Computed properties of LaYPd2O5 (Pm)

LaYPd2O5 was built from La2Pd2O5 (P42/m) by replacing 50% of the La by Y in an ordered pattern.

Our DFT code relaxed the cell in r2SCAN, with our DFT code's soft PAW datasets, plane waves to 500 eV, Gaussian smearing of 0.02 eV. That geometry also served for the hybrid HSE06 (our DFT code). A copy was also relaxed with PBEsol (our DFT code).

Computing times, on virtual CPUs of a shared AMD EPYC server
Method | k-points | One run
r2SCAN (our DFT code) | 3×3×4 | 2 min on 1 CPU
PBEsol (our DFT code) | 3×3×4 | 66 s on 1 CPU
SCAN+rVV10 (VASP) | 3×3×4 | not given
r2SCAN+D3(BJ)-ATM (our DFT code) | 3×3×4 | 58 s on 1 CPU
HSE06 (our DFT code) | 2×2×2 | 1.7 min on 1 CPU
DD-RSH-CAM+SOC (our DFT code) | 2×2×2 | 8.1 min on 2 CPUs
One run is the wall time to compute the 18-atom cell from scratch, at fixed geometry with those k-points, plus any analysis of its bands, orbitals and charges, which differs between methods. One run of DD-RSH-CAM+SOC (our DFT code) leaves out the run for its permittivity.

The crystal is monoclinic (Pm). Its primitive cell in extended XYZ format, in Å:
18
Lattice="0 4.6345 -4.6998 0 4.5807 4.6458 5.5527 0 0" pbc="T T T"
O 1.389 4.684 -4.619
O 4.164 4.684 -4.619
O 1.31 3.599 1.812
O 4.18 5.516 -1.952
O 4.156 2.746 -0.935
O 1.458 6.482 0.943
O 1.373 5.516 -1.952
O 4.243 3.599 1.812
O 4.095 6.482 0.943
O 1.397 2.746 -0.935
Pd 0 5.057 1.319
Pd 0 4.14 -1.394
Pd 2.776 3.253 0.444
Pd 2.776 5.944 -0.503
Y 0 1.69 0.697
Y 2.776 3.993 -3.04
La 0 7.51 -0.768
La 2.776 5.35 2.918

At 0 K, r2SCAN finds no imaginary vibration at the zone centre. Its r2SCAN energy of mixing from La2Pd2O5 and Y2Pd2O5 in the P42/m structure is +9 meV/atom.

Method | Band gap (eV) | Formation energy (eV/atom) | Volume per atom (Å³) | Mean static permittivity
r2SCAN | 1.51 | −2.404 | 13.28 | 17.6
HSE06 | 2.91 | n/a | n/a | n/a
PBEsol | 1.28 | −2.248 | 12.97 | 18.9

In r2SCAN the gap is indirect; the valence edge is mainly Pd d and O p; the conduction edge is mainly Pd d and O p. The hybrid DD-RSH-CAM+SOC in our DFT code disagrees on the band gap, giving 3.92 eV.